Relaxed structures: BeZnS2

A uniaxial stress strained BeZnS2 along [001]. Positive strain is tensile. The atoms and the rest of the lattice relaxed, so that the only stress is the imposed one.

BeZnS2 (P-4m2), relaxed in SCAN (GPAW):
{"group": "P-4m2", "cell": {"a": 3.605, "c": 5.175}, "sites": [["Be", "1c", 0.5, 0.5, 0.5], ["S", "2g", 0, 0.5, 0.7238], ["Zn", "1a", 0, 0, 0]]}

BeZnS2 (P-4m2), -1.2% uniaxial strain along [001], relaxed in PBEsol (Quantum ESPRESSO):
{"group": "P-4m2", "cell": {"a": 3.6, "c": 5.089}, "sites": [["Be", "1c", 0.5, 0.5, 0.5], ["S", "2g", 0, 0.5, 0.7217], ["Zn", "1a", 0, 0, 0]]}

BeZnS2 (P-4m2), -1.2% uniaxial strain along [001], relaxed in PBE (GPAW):
{"group": "P-4m2", "cell": {"a": 3.646, "c": 5.166}, "sites": [["Be", "1c", 0.5, 0.5, 0.5], ["S", "2g", 0, 0.5, 0.721], ["Zn", "1a", 0, 0, 0]]}

BeZnS2 (P-4m2), -1.2% uniaxial strain along [001], relaxed in SCAN (GPAW):
{"group": "P-4m2", "cell": {"a": 3.621, "c": 5.113}, "sites": [["Be", "1c", 0.5, 0.5, 0.5], ["S", "2g", 0, 0.5, 0.7236], ["Zn", "1a", 0, 0, 0]]}

BeZnS2 (P-4m2), -2.4% uniaxial strain along [001], relaxed in PBEsol (Quantum ESPRESSO):
{"group": "P-4m2", "cell": {"a": 3.616, "c": 5.027}, "sites": [["Be", "1c", 0.5, 0.5, 0.5], ["S", "2g", 0, 0.5, 0.7215], ["Zn", "1a", 0, 0, 0]]}

BeZnS2 (P-4m2), -2.4% uniaxial strain along [001], relaxed in PBE (GPAW):
{"group": "P-4m2", "cell": {"a": 3.661, "c": 5.103}, "sites": [["Be", "1c", 0.5, 0.5, 0.5], ["S", "2g", 0, 0.5, 0.7208], ["Zn", "1a", 0, 0, 0]]}

BeZnS2 (P-4m2), -2.4% uniaxial strain along [001], relaxed in SCAN (GPAW):
{"group": "P-4m2", "cell": {"a": 3.636, "c": 5.051}, "sites": [["Be", "1c", 0.5, 0.5, 0.5], ["S", "2g", 0, 0.5, 0.7233], ["Zn", "1a", 0, 0, 0]]}

BeZnS2 (P-4m2), -3.6% uniaxial strain along [001], relaxed in PBEsol (Quantum ESPRESSO):
{"group": "P-4m2", "cell": {"a": 3.632, "c": 4.966}, "sites": [["Be", "1c", 0.5, 0.5, 0.5], ["S", "2g", 0, 0.5, 0.7212], ["Zn", "1a", 0, 0, 0]]}

BeZnS2 (P-4m2), -3.6% uniaxial strain along [001], relaxed in PBE (GPAW):
{"group": "P-4m2", "cell": {"a": 3.678, "c": 5.04}, "sites": [["Be", "1c", 0.5, 0.5, 0.5], ["S", "2g", 0, 0.5, 0.7206], ["Zn", "1a", 0, 0, 0]]}

BeZnS2 (P-4m2), -3.6% uniaxial strain along [001], relaxed in SCAN (GPAW):
{"group": "P-4m2", "cell": {"a": 3.653, "c": 4.988}, "sites": [["Be", "1c", 0.5, 0.5, 0.5], ["S", "2g", 0, 0.5, 0.7231], ["Zn", "1a", 0, 0, 0]]}

BeZnS2 (P-4m2), -3.6% uniaxial strain along [001], other dimensions held, relaxed in PBEsol (Quantum ESPRESSO):
{"group": "P-4m2", "cell": {"a": 3.584, "c": 4.966}, "sites": [["Be", "1c", 0.5, 0.5, 0.5], ["S", "2g", 0, 0.5, 0.7208], ["Zn", "1a", 0, 0, 0]]}

BeZnS2 (P-4m2), -3.6% uniaxial strain along [001], other dimensions held, relaxed in PBE (GPAW):
{"group": "P-4m2", "cell": {"a": 3.631, "c": 5.04}, "sites": [["Be", "1c", 0.5, 0.5, 0.5], ["S", "2g", 0, 0.5, 0.7202], ["Zn", "1a", 0, 0, 0]]}

BeZnS2 (P-4m2), -3.6% uniaxial strain along [001], other dimensions held, relaxed in SCAN (GPAW):
{"group": "P-4m2", "cell": {"a": 3.606, "c": 4.988}, "sites": [["Be", "1c", 0.5, 0.5, 0.5], ["S", "2g", 0, 0.5, 0.7227], ["Zn", "1a", 0, 0, 0]]}
